Relaxed structures: YB4

In YB4, one B atom in 32 (site 1 of 3) was replaced by Al, P or Ga. All runs used one cell of 40 atoms, in which the atoms and the lattice relaxed.

YB4 (P4/mbm), relaxed in r2SCAN+SOC:
{"group": "P4/mbm", "cell": {"a": 7.103, "c": 4.018}, "sites": [["B", "4e", 0, 0, 0.2031], ["B", "4h", 0.0873, 0.4127, 0.5], ["B", "8j", 0.0384, 0.1757, 0.5], ["Y", "4g", 0.1822, 0.6822, 0]]}

YB4 (P4/mbm), relaxed in HSEsol:
{"group": "P4/mbm", "cell": {"a": 7.053, "c": 3.984}, "sites": [["B", "4e", 0, 0, 0.2034], ["B", "4h", 0.0869, 0.4131, 0.5], ["B", "8j", 0.0386, 0.1758, 0.5], ["Y", "4g", 0.1825, 0.6825, 0]]}

Al substituting for B (site 1 of 3) in YB4 (P4/mbm), 1 in 32, relaxed in r2SCAN:
{"group": "I4", "cell": {"a": 10.116, "c": 8.254}, "sites": [["Al", "2a", 0, 0, 0.9062], ["B", "2a", 0, 0, 0.1306], ["B", "2a", 0, 0, 0.4066], ["B", "2a", 0, 0, 0.6019], ["B", "4b", 0, 0.5, 0.1016], ["B", "4b", 0, 0.5, 0.3978], ["B", "8c", 0.0684, 0.1079, 0.2631], ["B", "8c", 0.069, 0.3936, 0.2498], ["B", "8c", 0.069, 0.3939, 0.7492], ["B", "8c", 0.0727, 0.1138, 0.7322], ["B", "8c", 0.1618, 0.2498, 0.252], ["B", "8c", 0.1654, 0.2531, 0.742], ["Y", "8c", 0.069, 0.7487, 0.4982], ["Y", "8c", 0.0695, 0.7448, 0.0024]]}

Al substituting for B (site 1 of 3) in YB4 (P4/mbm), 1 in 32, relaxed in PBEsol:
{"group": "I4", "cell": {"a": 10.06, "c": 8.2}, "sites": [["Al", "2a", 0, 0, 0.9068], ["B", "2a", 0, 0, 0.1311], ["B", "2a", 0, 0, 0.4063], ["B", "2a", 0, 0, 0.6015], ["B", "4b", 0, 0.5, 0.1016], ["B", "4b", 0, 0.5, 0.3982], ["B", "8c", 0.0687, 0.1085, 0.2633], ["B", "8c", 0.0692, 0.3934, 0.7495], ["B", "8c", 0.0693, 0.3933, 0.25], ["B", "8c", 0.0727, 0.114, 0.731], ["B", "8c", 0.1622, 0.25, 0.2522], ["B", "8c", 0.1657, 0.2531, 0.7418], ["Y", "8c", 0.0681, 0.7486, 0.498], ["Y", "8c", 0.0687, 0.7443, 0.0029]]}

Al substituting for B (site 1 of 3) in YB4 (P4/mbm), 1 in 32, relaxed in r2SCAN+SOC:
{"group": "I4", "cell": {"a": 10.116, "c": 8.254}, "sites": [["Al", "2a", 0, 0, 0.0937], ["B", "2a", 0, 0, 0.3981], ["B", "2a", 0, 0, 0.5933], ["B", "2a", 0, 0, 0.8694], ["B", "4b", 0, 0.5, 0.1022], ["B", "4b", 0, 0.5, 0.3984], ["B", "8c", 0.0684, 0.8922, 0.7368], ["B", "8c", 0.0691, 0.6064, 0.7502], ["B", "8c", 0.0691, 0.6061, 0.2508], ["B", "8c", 0.0727, 0.8862, 0.2678], ["B", "8c", 0.1618, 0.7502, 0.748], ["B", "8c", 0.1654, 0.7469, 0.258], ["Y", "8c", 0.069, 0.2513, 0.5018], ["Y", "8c", 0.0695, 0.2553, 0.9976]]}

Al substituting for B (site 1 of 3) in YB4 (P4/mbm), 1 in 32, relaxed in HSEsol:
{"group": "I4", "cell": {"a": 10.046, "c": 8.186}, "sites": [["Al", "2a", 0, 0, 0.9069], ["B", "2a", 0, 0, 0.1309], ["B", "2a", 0, 0, 0.4064], ["B", "2a", 0, 0, 0.6017], ["B", "4b", 0, 0.5, 0.1017], ["B", "4b", 0, 0.5, 0.3977], ["B", "8c", 0.0684, 0.108, 0.2631], ["B", "8c", 0.069, 0.3935, 0.2498], ["B", "8c", 0.069, 0.3937, 0.7493], ["B", "8c", 0.0724, 0.1136, 0.7319], ["B", "8c", 0.1622, 0.2499, 0.252], ["B", "8c", 0.1656, 0.253, 0.742], ["Y", "8c", 0.0687, 0.7487, 0.4983], ["Y", "8c", 0.0692, 0.7446, 0.0024]]}

Al substituting for B (site 1 of 3) in YB4 (P4/mbm), 1 in 32, relaxed in HSE06:
{"group": "I4", "cell": {"a": 10.087, "c": 8.231}, "sites": [["Al", "2a", 0, 0, 0.093], ["B", "2a", 0, 0, 0.3982], ["B", "2a", 0, 0, 0.5934], ["B", "2a", 0, 0, 0.869], ["B", "4b", 0, 0.5, 0.1024], ["B", "4b", 0, 0.5, 0.3983], ["B", "8c", 0.0683, 0.8922, 0.7368], ["B", "8c", 0.0689, 0.6064, 0.7502], ["B", "8c", 0.069, 0.6062, 0.2509], ["B", "8c", 0.0724, 0.8865, 0.2679], ["B", "8c", 0.1621, 0.7502, 0.748], ["B", "8c", 0.1655, 0.747, 0.258], ["Y", "8c", 0.0691, 0.2513, 0.5017], ["Y", "8c", 0.0697, 0.2555, 0.9978]]}

P substituting for B (site 1 of 3) in YB4 (P4/mbm), 1 in 32, relaxed in r2SCAN:
{"group": "I4", "cell": {"a": 10.092, "c": 8.159}, "sites": [["B", "2a", 0, 0, 0.3996], ["B", "2a", 0, 0, 0.5974], ["B", "2a", 0, 0, 0.8797], ["B", "4b", 0, 0.5, 0.1016], ["B", "4b", 0, 0.5, 0.3982], ["B", "8c", 0.0688, 0.8914, 0.742], ["B", "8c", 0.0688, 0.6062, 0.2502], ["B", "8c", 0.0692, 0.6063, 0.7498], ["B", "8c", 0.0719, 0.8871, 0.2637], ["B", "8c", 0.1619, 0.7495, 0.7486], ["B", "8c", 0.1647, 0.7475, 0.2541], ["P", "2a", 0, 0, 0.0952], ["Y", "8c", 0.0684, 0.251, 0.5024], ["Y", "8c", 0.0696, 0.2534, 0.9963]]}

P substituting for B (site 1 of 3) in YB4 (P4/mbm), 1 in 32, relaxed in PBEsol:
{"group": "I4", "cell": {"a": 10.039, "c": 8.101}, "sites": [["B", "2a", 0, 0, 0.3996], ["B", "2a", 0, 0, 0.5975], ["B", "2a", 0, 0, 0.8793], ["B", "4b", 0, 0.5, 0.1014], ["B", "4b", 0, 0.5, 0.3983], ["B", "8c", 0.069, 0.6067, 0.2501], ["B", "8c", 0.069, 0.8909, 0.7419], ["B", "8c", 0.0694, 0.6067, 0.7497], ["B", "8c", 0.0721, 0.8867, 0.2641], ["B", "8c", 0.1623, 0.7494, 0.7485], ["B", "8c", 0.1653, 0.7474, 0.2541], ["P", "2a", 0, 0, 0.0953], ["Y", "8c", 0.0676, 0.2513, 0.5027], ["Y", "8c", 0.0688, 0.254, 0.996]]}

P substituting for B (site 1 of 3) in YB4 (P4/mbm), 1 in 32, relaxed in r2SCAN+SOC:
{"group": "I4", "cell": {"a": 10.092, "c": 8.158}, "sites": [["B", "2a", 0, 0, 0.1203], ["B", "2a", 0, 0, 0.4026], ["B", "2a", 0, 0, 0.6004], ["B", "4b", 0, 0.5, 0.1018], ["B", "4b", 0, 0.5, 0.3983], ["B", "8c", 0.0688, 0.1086, 0.258], ["B", "8c", 0.0688, 0.3937, 0.7498], ["B", "8c", 0.0692, 0.3936, 0.2502], ["B", "8c", 0.0719, 0.1129, 0.7364], ["B", "8c", 0.1619, 0.2505, 0.2514], ["B", "8c", 0.1647, 0.2525, 0.7458], ["P", "2a", 0, 0, 0.9048], ["Y", "8c", 0.0685, 0.749, 0.4976], ["Y", "8c", 0.0697, 0.7466, 0.0037]]}

P substituting for B (site 1 of 3) in YB4 (P4/mbm), 1 in 32, relaxed in HSEsol:
{"group": "I4", "cell": {"a": 10.022, "c": 8.088}, "sites": [["B", "2a", 0, 0, 0.1203], ["B", "2a", 0, 0, 0.4025], ["B", "2a", 0, 0, 0.6004], ["B", "4b", 0, 0.5, 0.1019], ["B", "4b", 0, 0.5, 0.3982], ["B", "8c", 0.0688, 0.1088, 0.258], ["B", "8c", 0.0689, 0.3937, 0.7498], ["B", "8c", 0.0692, 0.3936, 0.2502], ["B", "8c", 0.0718, 0.113, 0.7362], ["B", "8c", 0.1622, 0.2506, 0.2514], ["B", "8c", 0.1651, 0.2525, 0.746], ["P", "2a", 0, 0, 0.9048], ["Y", "8c", 0.068, 0.7492, 0.4976], ["Y", "8c", 0.0691, 0.7468, 0.0037]]}

P substituting for B (site 1 of 3) in YB4 (P4/mbm), 1 in 32, relaxed in HSE06:
{"group": "I4", "cell": {"a": 10.063, "c": 8.133}, "sites": [["B", "2a", 0, 0, 0.1204], ["B", "2a", 0, 0, 0.4026], ["B", "2a", 0, 0, 0.6004], ["B", "4b", 0, 0.5, 0.102], ["B", "4b", 0, 0.5, 0.3982], ["B", "8c", 0.0687, 0.1087, 0.258], ["B", "8c", 0.0688, 0.3938, 0.7498], ["B", "8c", 0.0692, 0.3937, 0.2502], ["B", "8c", 0.0717, 0.1129, 0.7362], ["B", "8c", 0.1621, 0.2506, 0.2513], ["B", "8c", 0.165, 0.2525, 0.746], ["P", "2a", 0, 0, 0.905], ["Y", "8c", 0.0684, 0.7493, 0.4976], ["Y", "8c", 0.0696, 0.7468, 0.0037]]}

Ga substituting for B (site 1 of 3) in YB4 (P4/mbm), 1 in 32, relaxed in r2SCAN:
{"group": "I4", "cell": {"a": 10.11, "c": 8.259}, "sites": [["B", "2a", 0, 0, 0.1317], ["B", "2a", 0, 0, 0.405], ["B", "2a", 0, 0, 0.5994], ["B", "4b", 0, 0.5, 0.1018], ["B", "4b", 0, 0.5, 0.3981], ["B", "8c", 0.0687, 0.108, 0.2626], ["B", "8c", 0.0688, 0.3935, 0.7493], ["B", "8c", 0.0689, 0.3935, 0.25], ["B", "8c", 0.0719, 0.1124, 0.7314], ["B", "8c", 0.162, 0.25, 0.2512], ["B", "8c", 0.1647, 0.2523, 0.7419], ["Ga", "2a", 0, 0, 0.9105], ["Y", "8c", 0.0696, 0.7483, 0.4987], ["Y", "8c", 0.0703, 0.7444, 0.0033]]}

Ga substituting for B (site 1 of 3) in YB4 (P4/mbm), 1 in 32, relaxed in PBEsol:
{"group": "I4", "cell": {"a": 10.054, "c": 8.205}, "sites": [["B", "2a", 0, 0, 0.1319], ["B", "2a", 0, 0, 0.4047], ["B", "2a", 0, 0, 0.599], ["B", "4b", 0, 0.5, 0.1019], ["B", "4b", 0, 0.5, 0.3984], ["B", "8c", 0.069, 0.3931, 0.7496], ["B", "8c", 0.069, 0.1086, 0.2627], ["B", "8c", 0.0691, 0.3931, 0.2502], ["B", "8c", 0.072, 0.1127, 0.7304], ["B", "8c", 0.1624, 0.2501, 0.2514], ["B", "8c", 0.1651, 0.2523, 0.7417], ["Ga", "2a", 0, 0, 0.9107], ["Y", "8c", 0.0686, 0.7483, 0.4986], ["Y", "8c", 0.0694, 0.7441, 0.0037]]}

Ga substituting for B (site 1 of 3) in YB4 (P4/mbm), 1 in 32, relaxed in r2SCAN+SOC:
{"group": "I4", "cell": {"a": 10.109, "c": 8.259}, "sites": [["B", "2a", 0, 0, 0.1317], ["B", "2a", 0, 0, 0.405], ["B", "2a", 0, 0, 0.5994], ["B", "4b", 0, 0.5, 0.1018], ["B", "4b", 0, 0.5, 0.3981], ["B", "8c", 0.0687, 0.108, 0.2626], ["B", "8c", 0.0688, 0.3936, 0.7493], ["B", "8c", 0.0689, 0.3935, 0.25], ["B", "8c", 0.072, 0.1124, 0.7314], ["B", "8c", 0.162, 0.2499, 0.2513], ["B", "8c", 0.1648, 0.2523, 0.7419], ["Ga", "2a", 0, 0, 0.9106], ["Y", "8c", 0.0696, 0.7483, 0.4987], ["Y", "8c", 0.0703, 0.7443, 0.0032]]}

Ga substituting for B (site 1 of 3) in YB4 (P4/mbm), 1 in 32, relaxed in HSEsol:
{"group": "I4", "cell": {"a": 10.04, "c": 8.192}, "sites": [["B", "2a", 0, 0, 0.1319], ["B", "2a", 0, 0, 0.405], ["B", "2a", 0, 0, 0.5994], ["B", "4b", 0, 0.5, 0.102], ["B", "4b", 0, 0.5, 0.3981], ["B", "8c", 0.0687, 0.1081, 0.2627], ["B", "8c", 0.0688, 0.3934, 0.7494], ["B", "8c", 0.0689, 0.3934, 0.2501], ["B", "8c", 0.0718, 0.1124, 0.7311], ["B", "8c", 0.1623, 0.25, 0.2512], ["B", "8c", 0.1651, 0.2523, 0.7418], ["Ga", "2a", 0, 0, 0.9107], ["Y", "8c", 0.0692, 0.7483, 0.4988], ["Y", "8c", 0.07, 0.7443, 0.0033]]}

Ga substituting for B (site 1 of 3) in YB4 (P4/mbm), 1 in 32, relaxed in HSE06:
{"group": "I4", "cell": {"a": 10.083, "c": 8.24}, "sites": [["B", "2a", 0, 0, 0.1323], ["B", "2a", 0, 0, 0.4053], ["B", "2a", 0, 0, 0.5995], ["B", "4b", 0, 0.5, 0.1019], ["B", "4b", 0, 0.5, 0.3979], ["B", "8c", 0.0686, 0.108, 0.2629], ["B", "8c", 0.0687, 0.3935, 0.7492], ["B", "8c", 0.0688, 0.3935, 0.25], ["B", "8c", 0.0718, 0.1123, 0.7312], ["B", "8c", 0.1622, 0.25, 0.2512], ["B", "8c", 0.165, 0.2523, 0.7417], ["Ga", "2a", 0, 0, 0.911], ["Y", "8c", 0.0697, 0.7483, 0.4988], ["Y", "8c", 0.0705, 0.7441, 0.0031]]}
